Crystal record: HfTaMoNb2C5 (Imm2)

This crystal was derived from HfTa2Nb2C5 (Imm2; itself made from TaC by substitution) by replacing 50% of the Ta by Mo in an ordered pattern.

How was it computed?
The geometry is from PBE (GPAW, 500 eV cutoff) under symmetry constraints. Values from the machine-learned potential PET-MAD-S 1.6 follow a separate relaxation.

Computing times, on virtual CPUs of a shared server
Method | k-points | One run
PBE (GPAW) | 9×9×9 | 6.4 min on 8 CPUs
LAK (VASP) | 9×9×9 | not given
PET-MAD-S 1.6 | n/a | under 1 s on 1 CPU
One run is the wall time to compute the 10-atom cell from scratch, at fixed geometry with those k-points, plus any analysis of its bands, orbitals and charges, which differs between methods.

The density of states is a broadened average over interpolated bands, and can be 20% or more from the value at the Fermi level itself. The formation energy's elemental references include diamond-cubic C.

Where are the atoms?
The crystal is orthorhombic (Imm2). Its primitive cell in fractional coordinates:
a, b, c = 3.169, 4.494, 8.392 Å; α, β, γ = 105.53°, 100.88°, 90°
C 0.0002 0.5002 0.0004
C 0.6002 0.1002 0.2003
C 0.196 0.696 0.3921
C 0.8008 0.3008 0.6017
C 0.4029 0.9029 0.8058
Nb 0.0029 0.0029 0.0059
Nb 0.1972 0.1972 0.3943
Hf 0.7988 0.7988 0.5975
Mo 0.5986 0.5986 0.1973
Ta 0.4024 0.4024 0.8048

What does the calculation predict?
Method | Formation energy (eV/atom) | Volume per atom (Å³) | Density of states within 0.4 eV of E_F (states/eV per atom)
PBE | −0.569 | 11.29 | 0.38
PET-MAD-S 1.6 | −0.643 | 11.24 | n/a

It has no band gap in PBE.

What is known of its stability?
At 0 K, PET-MAD-S 1.6 finds it unstable, with imaginary vibration at the zone centre (down to 97i cm⁻¹).